Relaxed structures: SnGeO4

In SnGeO4, one Sn atom in 5 was replaced by In or Bi. All runs used one cell of 30 atoms, in which the atoms and the lattice relaxed.

SnGeO4 (I-4m2), relaxed in LDA (CP2K):
{"group": "I-4m2", "cell": {"a": 3.817, "c": 9.641}, "sites": [["Ge", "2a", 0, 0, 0], ["O", "4e", 0, 0, 0.1913], ["O", "4f", 0, 0.5, 0.5362], ["Sn", "2d", 0, 0.5, 0.75]]}

In substituting for Sn in SnGeO4 (I-4m2), 1 in 5, spin-polarized, relaxed in r2SCAN (VASP):
{"group": "I-4", "cell": {"a": 8.637, "c": 9.777}, "sites": [["Ge", "2a", 0, 0, 0], ["Ge", "8g", 0.1019, 0.3039, 0.4977], ["In", "2d", 0, 0.5, 0.75], ["O", "4e", 0, 0, 0.1923], ["O", "4f", 0, 0.5, 0.5199], ["O", "8g", 0.0947, 0.7985, 0.4708], ["O", "8g", 0.1013, 0.2985, 0.3065], ["O", "8g", 0.1015, 0.8021, 0.037], ["O", "8g", 0.1081, 0.3003, 0.6846], ["Sn", "8g", 0.1006, 0.8009, 0.2534]]}

In substituting for Sn in SnGeO4 (I-4m2), 1 in 5, spin-polarized, relaxed in PBEsol (VASP):
{"group": "I-4", "cell": {"a": 8.667, "c": 9.803}, "sites": [["Ge", "2a", 0, 0, 0], ["Ge", "8g", 0.1011, 0.3045, 0.4977], ["In", "2d", 0, 0.5, 0.75], ["O", "4e", 0, 0, 0.1919], ["O", "4f", 0, 0.5, 0.5219], ["O", "8g", 0.0947, 0.7985, 0.4699], ["O", "8g", 0.1013, 0.802, 0.0376], ["O", "8g", 0.1013, 0.2988, 0.3069], ["O", "8g", 0.1082, 0.3007, 0.6845], ["Sn", "8g", 0.1007, 0.801, 0.2536]]}

In substituting for Sn in SnGeO4 (I-4m2), 1 in 5, spin-polarized, relaxed in LDA (CP2K):
{"group": "I-4", "cell": {"a": 8.545, "c": 9.725}, "sites": [["Ge", "2a", 0, 0, 0], ["Ge", "8g", 0.1017, 0.3048, 0.4977], ["In", "2d", 0, 0.5, 0.75], ["O", "4e", 0, 0, 0.1917], ["O", "4f", 0, 0.5, 0.5223], ["O", "8g", 0.0936, 0.7985, 0.4696], ["O", "8g", 0.1014, 0.2994, 0.3075], ["O", "8g", 0.1016, 0.8023, 0.0389], ["O", "8g", 0.1104, 0.3002, 0.6833], ["Sn", "8g", 0.1001, 0.8008, 0.2539]]}

Bi substituting for Sn in SnGeO4 (I-4m2), 1 in 5, spin-polarized, relaxed in r2SCAN (VASP):
{"group": "I-4", "cell": {"a": 8.714, "c": 9.814}, "sites": [["Bi", "2d", 0, 0.5, 0.75], ["Ge", "2a", 0, 0, 0], ["Ge", "8g", 0.1038, 0.297, 0.4959], ["O", "4e", 0, 0, 0.1914], ["O", "4f", 0, 0.5, 0.5231], ["O", "8g", 0.0924, 0.7985, 0.4666], ["O", "8g", 0.1031, 0.8025, 0.0378], ["O", "8g", 0.1041, 0.2987, 0.3056], ["O", "8g", 0.1095, 0.2939, 0.6835], ["Sn", "8g", 0.0953, 0.7999, 0.2519]]}

Bi substituting for Sn in SnGeO4 (I-4m2), 1 in 5, spin-polarized, relaxed in PBEsol (VASP):
{"group": "I-4", "cell": {"a": 8.736, "c": 9.868}, "sites": [["Bi", "2d", 0, 0.5, 0.75], ["Ge", "2a", 0, 0, 0], ["Ge", "8g", 0.1033, 0.2973, 0.4957], ["O", "4e", 0, 0, 0.1906], ["O", "4f", 0, 0.5, 0.5257], ["O", "8g", 0.0929, 0.7987, 0.465], ["O", "8g", 0.1031, 0.8022, 0.0386], ["O", "8g", 0.1041, 0.2984, 0.3059], ["O", "8g", 0.108, 0.2944, 0.6835], ["Sn", "8g", 0.0956, 0.8, 0.2517]]}

Bi substituting for Sn in SnGeO4 (I-4m2), 1 in 5, spin-polarized, relaxed in LDA (CP2K):
{"group": "I-4", "cell": {"a": 8.62, "c": 9.783}, "sites": [["Bi", "2d", 0, 0.5, 0.75], ["Ge", "2a", 0, 0, 0], ["Ge", "8g", 0.1038, 0.2973, 0.4955], ["O", "4e", 0, 0, 0.1904], ["O", "4f", 0, 0.5, 0.5248], ["O", "8g", 0.0916, 0.7985, 0.4647], ["O", "8g", 0.1033, 0.8026, 0.0399], ["O", "8g", 0.1045, 0.2988, 0.3063], ["O", "8g", 0.1106, 0.2933, 0.6819], ["Sn", "8g", 0.0947, 0.7999, 0.2521]]}
